Relaxed structures: MnZn3

The crystal structure of MnZn3 was changed from P63/mmc to R-3m, Pm-3m or P-6m2. The composition was held, and the atoms and the lattice relaxed within each structure's symmetry.

MnZn3 (P63/mmc), spin-polarized, relaxed in PBE (Quantum ESPRESSO):
{"group": "P6_3/mmc", "cell": {"a": 5.469, "c": 4.327}, "sites": [["Mn", "2d", "1/3", "2/3", 0.75], ["Zn", "6h", 0.1682, 0.3363, 0.25]]}

MnZn3 (R-3m), spin-polarized, not the ground state, relaxed in PBE (Quantum ESPRESSO):
{"group": "R-3m", "cell": {"a": 2.714, "c": 26.751}, "sites": [["Mn", "3a", 0, 0, 0], ["Zn", "3b", 0, 0, 0.5], ["Zn", "6c", 0, 0, 0.2534]]}

MnZn3 (P-6m2), spin-polarized, not the ground state, relaxed in PBE (Quantum ESPRESSO):
{"group": "P-6m2", "cell": {"a": 2.704, "c": 8.786}, "sites": [["Mn", "1e", "2/3", "1/3", 0], ["Zn", "1f", "2/3", "1/3", 0.5], ["Zn", "2h", "1/3", "2/3", 0.2403]]}
